Crystal record: KNb2VO7 (Pmc21)

The starting structure is that of CsBiNb2O7 (Pmc21), with Bi replaced by V, and Cs replaced by K.

Method
VASP relaxed the atoms and the lattice in PBE+U, with PBE PAW potentials (O, K_sv, V_pv, Nb_pv), a 520 eV cutoff, Gaussian smearing of 0.05 eV, U = 3.25 eV on V d and 2×5×4 k-points along the computed cell's own vectors. r2SCAN was run once at that geometry, with no U, from the same starting spins. The spins are collinear and spin–orbit coupling is left out, so no moment has an orbital part. An atom's moment is the part within a sphere round it, so the atoms' moments needn't add up to the cell's. In a test, such moments on V to Ni lay typically 0.2 to 0.4 μB from measured ordered moments. In a test, a search of spin orders like the one below ended with antiparallel spins for three in four known antiferromagnets, and with parallel ones for seven in eight ferromagnets.

Computing times, on virtual CPUs of a shared Intel Xeon server
Method | k-points | Work | Runs | Total CPU time
PBE+U (VASP) | 2×5×4 | 1 cell of 22 atoms, relaxed | 4 | 2.1 h
r2SCAN (VASP) | 2×5×4 | 1 cell of 22 atoms, fixed geometry | 1 | 49 min
A total includes any relaxation, mostly from another method's geometry, and further runs for band edges, spin states, other properties or references, whose cells and meshes can differ.

The PBE+U formation energy is against the pure elements, each relaxed by the same method but with no U on V. It includes the fitted corrections of Wang et al. (2021) that the Materials Project uses: −0.687 eV for each O and −1.700 eV for each V. In a test on known compounds, such values lay typically 0.05 eV per atom from measured enthalpies, and over 0.18 in one case of ten. It doesn't show whether the crystal is stable against other compounds.

Structure
The crystal is orthorhombic, Pmc21 (No. 26), with a = 10.844 Å, b = 5.216 Å, c = 5.381 Å. These and the sites are of the conventional cell, and the computed one has 22 atoms.

Element | Site | Position | Spin moment in PBE+U (μB) | Spin moment in r2SCAN (μB)
O | 4c | 0.1901, 0.4074, 0.1054 | −0.01 | −0.02
O | 4c | 0.1264, 0.0761, 0.4475 | 0.00 | 0.00
O | 4c | 0.3604, 0.1933, 0.7394 | 0.00 | 0.00
O | 2a | 0, 0.6297, 0.3404 | −0.02 | −0.02
K | 2b | 1/2, 0.2454, 0.2226 | 0.00 | 0.00
V | 2a | 0, 0.2729, 0.2024 | 1.94 | 1.91
Nb | 4c | 0.1966, 0.2487, 0.7536 | 0.01 | 0.01

Results
Net spin moment of the 22-atom cell: PBE+U gives 4.00 μB, r2SCAN gives 3.99 μB
Formation energy: PBE+U gives −2.786 eV/atom
Volume: PBE+U gives 13.84 Å³ per atom

In PBE+U the state given has parallel spins, and a gap at the computed k-points. Its spins started with sizes of 3 μB on V and 0.6 μB on Nb. The crystal was first relaxed from a start with parallel spins, and one other pattern of signs was then tried at that geometry. The first state is the one given. The other had antiparallel spins that cancel, and lay 19 meV per atom of V above it. An order that wasn't tried may lie lower. The relaxation kept the symmetry of the atoms and their starting spins. Any distortions of under 0.02 Å were then averaged out.